Relaxed structures: HfMnIrRh

In HfMnIrRh, every Ir atom was replaced by Co, Pt or Au. Each began in the structure of HfMnIrRh, and the atoms and the lattice relaxed within its symmetry.

HfMnIrRh (F-43m), spin-polarized, relaxed in SOGGA11 (VASP):
{"group": "F-43m", "cell": {"a": 6.369}, "sites": [["Hf", "4a", 0, 0, 0], ["Ir", "4d", 0.25, 0.25, 0.75], ["Mn", "4b", 0, 0, 0.5], ["Rh", "4c", 0.25, 0.25, 0.25]]}

HfMnPtRh (F-43m), spin-polarized, unstable to distortion according to a learned potential, relaxed in PBEsol (VASP):
{"group": "F-43m", "cell": {"a": 6.304}, "sites": [["Hf", "4a", 0, 0, 0], ["Mn", "4b", 0, 0, 0.5], ["Pt", "4d", 0.25, 0.25, 0.75], ["Rh", "4c", 0.25, 0.25, 0.25]]}

HfMnAuRh (F-43m), spin-polarized, unstable to distortion according to a learned potential, relaxed in PBEsol (VASP):
{"group": "F-43m", "cell": {"a": 6.384}, "sites": [["Au", "4d", 0.25, 0.25, 0.75], ["Hf", "4a", 0, 0, 0], ["Mn", "4b", 0, 0, 0.5], ["Rh", "4c", 0.25, 0.25, 0.25]]}

HfMnAuRh (F-43m), spin-polarized, unstable to distortion according to a learned potential, relaxed in SOGGA11 (VASP):
{"group": "F-43m", "cell": {"a": 6.508}, "sites": [["Au", "4d", 0.25, 0.25, 0.75], ["Hf", "4a", 0, 0, 0], ["Mn", "4b", 0, 0, 0.5], ["Rh", "4c", 0.25, 0.25, 0.25]]}

HfMnAuRh (F-43m), held on the lattice of HfMnIrRh, spin-polarized, relaxed in r2SCAN (VASP):
{"group": "F-43m", "cell": {"a": 6.316}, "sites": [["Au", "4d", 0.25, 0.25, 0.75], ["Hf", "4a", 0, 0, 0], ["Mn", "4b", 0, 0, 0.5], ["Rh", "4c", 0.25, 0.25, 0.25]]}

HfMnAuRh (F-43m), held on the lattice of HfMnIrRh, spin-polarized, relaxed in PBEsol (VASP):
{"group": "F-43m", "cell": {"a": 6.256}, "sites": [["Au", "4d", 0.25, 0.25, 0.75], ["Hf", "4a", 0, 0, 0], ["Mn", "4b", 0, 0, 0.5], ["Rh", "4c", 0.25, 0.25, 0.25]]}
